Relaxed structures: NbWTi2O8

In NbWTi2O8, a fraction x of the Ti atoms was replaced by Hf. Every composition used one cell of 12 atoms with 2 of these sites, and the atoms and the lattice relaxed.

NbWHfTiO8 (Pm), relaxed in LDA (VASP):
{"group": "Pm", "cell": {"a": 4.765, "b": 2.958, "c": 9.527, "beta": 90.28}, "sites": [["Hf", "1a", 0.4955, 0, 0.7419], ["Nb", "1b", 0.0032, 0.5, 0.0023], ["O", "1a", 0.1805, 0, 0.5919], ["O", "1a", 0.2192, 0, 0.1078], ["O", "1a", 0.7953, 0, 0.9009], ["O", "1a", 0.8042, 0, 0.3983], ["O", "1b", 0.2933, 0.5, 0.3552], ["O", "1b", 0.2939, 0.5, 0.8501], ["O", "1b", 0.6975, 0.5, 0.6425], ["O", "1b", 0.7131, 0.5, 0.1518], ["Ti", "1b", 0.9991, 0.5, 0.4991], ["W", "1a", 0.505, 0, 0.2581]]}

NbWHf2O8 (Pm), relaxed in r2SCAN (our DFT code):
{"group": "Pm", "cell": {"a": 4.862, "b": 3.069, "c": 9.725, "beta": 90.0}, "sites": [["Hf", "1a", 0.4945, 0, 0.7513], ["Hf", "1b", 0.9933, 0.5, 0.4975], ["Nb", "1b", 0.9981, 0.5, 0.0028], ["O", "1a", 0.1876, 0, 0.5972], ["O", "1a", 0.2232, 0, 0.1058], ["O", "1a", 0.7951, 0, 0.9018], ["O", "1a", 0.7984, 0, 0.3925], ["O", "1b", 0.2931, 0.5, 0.8514], ["O", "1b", 0.314, 0.5, 0.3504], ["O", "1b", 0.6876, 0.5, 0.6486], ["O", "1b", 0.7177, 0.5, 0.1537], ["W", "1a", 0.4974, 0, 0.2471]]}

NbWHf2O8 (Pm), relaxed in LDA (VASP):
{"group": "Pm", "cell": {"a": 4.824, "b": 3.029, "c": 9.621, "beta": 90.15}, "sites": [["Hf", "1a", 0.4957, 0, 0.7511], ["Hf", "1b", 0.9946, 0.5, 0.4987], ["Nb", "1b", 0.0001, 0.5, 0.0025], ["O", "1a", 0.1906, 0, 0.5981], ["O", "1a", 0.2157, 0, 0.1049], ["O", "1a", 0.7985, 0, 0.3935], ["O", "1a", 0.7986, 0, 0.9018], ["O", "1b", 0.2965, 0.5, 0.8518], ["O", "1b", 0.3066, 0.5, 0.35], ["O", "1b", 0.6902, 0.5, 0.6492], ["O", "1b", 0.7135, 0.5, 0.1505], ["W", "1a", 0.4993, 0, 0.2479]]}
